Ca2AuIn3 (Cm)

Ca2AuIn3 was derived from Ca2AuZn3 (Cm) by replacing Zn by In.

How was it computed?
We optimised the atoms and lattice with plane-wave r2SCAN, keeping the symmetry. For comparison we relaxed it with PBEsol.

Computing times, on virtual CPUs of a shared AMD EPYC server
Method | k-points | One run
r2SCAN | 10×10×7 | 4 min on 1 CPU
PBEsol | 10×10×7 | 2.2 min on 1 CPU
r2SCAN+SOC | 10×10×7 | 3.1 min on 4 CPUs
HSE06 | 8×8×6 | 2.3 min on 8 CPUs
HSEsol+SOC | 8×8×6 | 8.5 min on 16 CPUs
One run is the wall time to compute the 6-atom cell from scratch, at fixed geometry with those k-points, plus any analysis of its bands, orbitals and charges, which differs between methods.

The plasma energy is the unscreened one, from the bands' slopes on the Fermi surface, which was sampled on a fine grid of its own, and not on the k-mesh. It is not the plasmon's energy, which is shifted by transitions between bands. Among metals that have been measured, Drude fits to optical data mostly come within 10% of such values for simple and noble metals. They are up to about 40% lower for transition metals and their compounds, and lower still for strongly correlated ones. The mean over directions is a root mean square. Spin-orbit coupling can matter with Au: in tests on metals with 5d elements, it lowered the plasma energy by 5% typically and 17% at most. The resistivity is only the part that phonons cause in a perfect, ordered crystal, by the Boltzmann equation with harmonic phonons and no thermal expansion. In tests, half of 74 compounds measured 1.1 to 2 times r2SCAN's value, or 1.2 to 2.1 times PBEsol's, in part from their defects. A quarter measured more, carbides often several times as much, and a few about a third less than was computed. Spin-orbit coupling is left out, and can matter with Au: in tests with Ta, W, Re, Ir and Pt, leaving it out put the resistivity 4 to 36% low. The mean over directions is the inverse of the mean conductivity, and is near a polycrystal's value.

Where are the atoms?
The crystal is monoclinic (Cm). Its primitive cell in POSCAR format:
Ca2AuIn3
1.0
5.5973 -2.3957 0.1329
5.5973 2.3957 0.1329
-5.0544 0 5.587
Ca In Au
2 3 1
Direct
0.9963 0.9963 0.9975
0.9079 0.9079 0.4026
0.6137 0.6137 0.7967
0.2794 0.2794 0.5803
0.3009 0.3009 0.007
0.6189 0.6189 0.4039

What is known of its stability?
At 0 K, r2SCAN finds no imaginary vibration in a supercell of 108 atoms.

What does the calculation predict?
Method | Formation energy (eV/atom) | Volume per atom (Å³) | Resistivity from phonons at 300 K (mean over directions), in μΩ cm | Drude plasma energy (mean over directions), in eV
r2SCAN | −0.647 | 25.51 | 25.3 | 4.00
PBEsol | −0.571 | 24.77 | 24.2 | 3.95

It has no band gap in r2SCAN. It has none in HSE06 or HSEsol+SOC either.